Crystal record: Mg2GaPN4 (Pmn21)

The starting structure is a calculated one from the Alexandria database (agm004852886).

How was it computed?
The geometry is from r2SCAN (our DFT code, 500 eV cutoff) under symmetry constraints. Values from PBEsol (our DFT code) and the machine-learned potential SevenNet-l3i5 follow a separate relaxation.

Computing times, on virtual CPUs of a shared Intel Xeon server
Method | k-points | One run
r2SCAN (our DFT code) | 4×4×5 | 3.7 min on 1 CPU
r2SCAN (VASP) | 4×4×5 | not given
PBEsol (our DFT code) | 4×4×5 | 1.9 min on 1 CPU
r2SCAN+rVV10 (VASP) | 4×4×5 | not given
HSE06 (our DFT code) | 2×3×3 | 2.8 min on 1 CPU
B1WC (VASP) | 2×3×3 | not given
SevenNet-l3i5 | n/a | 3.3 s on 1 CPU
One run is the wall time to compute the 16-atom cell from scratch, at fixed geometry with those k-points, plus any analysis of its bands, orbitals and charges, which differs between methods.

The formation energy's elemental references include orthorhombic P.

What does the calculation predict?
Method | Formation energy (eV/atom) | Bulk modulus (GPa) | Shear modulus (GPa)
r2SCAN | −0.973 | n/a | n/a
PBEsol | −0.892 | 164 | 82
SevenNet-l3i5 | −0.831 | 149 | 76

What is known of its stability?
At 0 K, PBEsol finds no imaginary vibration at the zone centre.

Where are the atoms?
The crystal is orthorhombic (Pmn21). Its primitive cell in POSCAR format:
Mg2GaPN4
1.0
6.1439 0 0
0 5.633 0
0 0 5.0752
N Mg P Ga
8 4 2 2
Direct
0 0.6076 0.8881
0.5 0.3924 0.3881
0 0.3447 0.3323
0.5 0.6553 0.8323
0.2226 0.1874 0.9103
0.2774 0.8126 0.4103
0.7774 0.1874 0.9103
0.7226 0.8126 0.4103
0.2479 0.8291 0.9993
0.2521 0.1709 0.4993
0.7521 0.8291 0.9993
0.7479 0.1709 0.4993
0 0.3356 0.0089
0.5 0.6644 0.5089
0 0.6458 0.5061
0.5 0.3542 0.0061

Mg has 4 N at 2.02 to 2.10 Å; Ga has 4 N at 1.91 to 2.01 Å; P has 4 N at 1.64 to 1.68 Å.